Relaxed structures: SrZrO3

In SrZrO3, every Sr atom was replaced by Mg, Ca, Ba or Pb. Each began in the structure of SrZrO3, and the atoms and the lattice relaxed within its symmetry.

SrZrO3 (Pm-3m), unstable to distortion according to a learned potential, relaxed in revPBE (GPAW):
{"group": "Pm-3m", "cell": {"a": 4.189}, "sites": [["O", "3d", 0, 0, 0.5], ["Sr", "1b", 0.5, 0.5, 0.5], ["Zr", "1a", 0, 0, 0]]}

MgZrO3 (Pm-3m), unstable to distortion according to a learned potential, relaxed in r2SCAN (VASP):
{"group": "Pm-3m", "cell": {"a": 4.084}, "sites": [["Mg", "1b", 0.5, 0.5, 0.5], ["O", "3d", 0, 0, 0.5], ["Zr", "1a", 0, 0, 0]]}

MgZrO3 (Pm-3m), unstable to distortion according to a learned potential, relaxed in PBE (Quantum ESPRESSO):
{"group": "Pm-3m", "cell": {"a": 4.106}, "sites": [["Mg", "1b", 0.5, 0.5, 0.5], ["O", "3d", 0, 0, 0.5], ["Zr", "1a", 0, 0, 0]]}

MgZrO3 (Pm-3m), unstable to distortion according to a learned potential, relaxed in revPBE (GPAW):
{"group": "Pm-3m", "cell": {"a": 4.115}, "sites": [["Mg", "1b", 0.5, 0.5, 0.5], ["O", "3d", 0, 0, 0.5], ["Zr", "1a", 0, 0, 0]]}

MgZrO3 (Pm-3m), unstable to distortion according to a learned potential, relaxed in TPSS (VASP):
{"group": "Pm-3m", "cell": {"a": 4.099}, "sites": [["Mg", "1b", 0.5, 0.5, 0.5], ["O", "3d", 0, 0, 0.5], ["Zr", "1a", 0, 0, 0]]}

CaZrO3 (Pm-3m), unstable to distortion according to a learned potential, relaxed in r2SCAN (VASP):
{"group": "Pm-3m", "cell": {"a": 4.115}, "sites": [["Ca", "1b", 0.5, 0.5, 0.5], ["O", "3d", 0, 0, 0.5], ["Zr", "1a", 0, 0, 0]]}

CaZrO3 (Pm-3m), unstable to distortion according to a learned potential, relaxed in revPBE (GPAW):
{"group": "Pm-3m", "cell": {"a": 4.151}, "sites": [["Ca", "1b", 0.5, 0.5, 0.5], ["O", "3d", 0, 0, 0.5], ["Zr", "1a", 0, 0, 0]]}

CaZrO3 (Pm-3m), unstable to distortion according to a learned potential, relaxed in TPSS (VASP):
{"group": "Pm-3m", "cell": {"a": 4.128}, "sites": [["Ca", "1b", 0.5, 0.5, 0.5], ["O", "3d", 0, 0, 0.5], ["Zr", "1a", 0, 0, 0]]}

BaZrO3 (Pm-3m), relaxed in revPBE (GPAW):
{"group": "Pm-3m", "cell": {"a": 4.249}, "sites": [["Ba", "1b", 0.5, 0.5, 0.5], ["O", "3d", 0, 0, 0.5], ["Zr", "1a", 0, 0, 0]]}

BaZrO3 (Pm-3m), relaxed in TPSS (VASP):
{"group": "Pm-3m", "cell": {"a": 4.213}, "sites": [["Ba", "1b", 0.5, 0.5, 0.5], ["O", "3d", 0, 0, 0.5], ["Zr", "1a", 0, 0, 0]]}

PbZrO3 (Pm-3m), unstable to distortion according to a learned potential, relaxed in revPBE (GPAW):
{"group": "Pm-3m", "cell": {"a": 4.2}, "sites": [["O", "3d", 0, 0, 0.5], ["Pb", "1b", 0.5, 0.5, 0.5], ["Zr", "1a", 0, 0, 0]]}

PbZrO3 (Pm-3m), unstable to distortion according to a learned potential, relaxed in TPSS (VASP):
{"group": "Pm-3m", "cell": {"a": 4.163}, "sites": [["O", "3d", 0, 0, 0.5], ["Pb", "1b", 0.5, 0.5, 0.5], ["Zr", "1a", 0, 0, 0]]}

CaZrO3 (Pm-3m), held on the lattice of SrZrO3, relaxed in r2SCAN (VASP):
{"group": "Pm-3m", "cell": {"a": 4.15}, "sites": [["Ca", "1b", 0.5, 0.5, 0.5], ["O", "3d", 0, 0, 0.5], ["Zr", "1a", 0, 0, 0]]}

CaZrO3 (Pm-3m), held on the lattice of SrZrO3, relaxed in PBE (Quantum ESPRESSO):
{"group": "Pm-3m", "cell": {"a": 4.173}, "sites": [["Ca", "1b", 0.5, 0.5, 0.5], ["O", "3d", 0, 0, 0.5], ["Zr", "1a", 0, 0, 0]]}

CaZrO3 (Pm-3m), held on the lattice of SrZrO3, relaxed in revPBE (GPAW):
{"group": "Pm-3m", "cell": {"a": 4.189}, "sites": [["Ca", "1b", 0.5, 0.5, 0.5], ["O", "3d", 0, 0, 0.5], ["Zr", "1a", 0, 0, 0]]}

CaZrO3 (Pm-3m), held on the lattice of SrZrO3, relaxed in TPSS (VASP):
{"group": "Pm-3m", "cell": {"a": 4.164}, "sites": [["Ca", "1b", 0.5, 0.5, 0.5], ["O", "3d", 0, 0, 0.5], ["Zr", "1a", 0, 0, 0]]}
